Relaxed structures: GeTaCSn

In GeTaCSn, every Ge atom was replaced by Hf or Pb. Each began in the structure of GeTaCSn, and the atoms and the lattice relaxed within its symmetry.

HfTaCSn (Pmm2), held on the lattice of GeTaCSn, relaxed in PBE (GPAW):
{"group": "Pmm2", "cell": {"a": 3.325, "b": 3.755, "c": 6.405}, "sites": [["C", "1a", 0, 0, 0.9638], ["Hf", "1d", 0.5, 0.5, 0.5054], ["Sn", "1c", 0.5, 0, 0.1702], ["Ta", "1b", 0, 0.5, 0.8606]]}
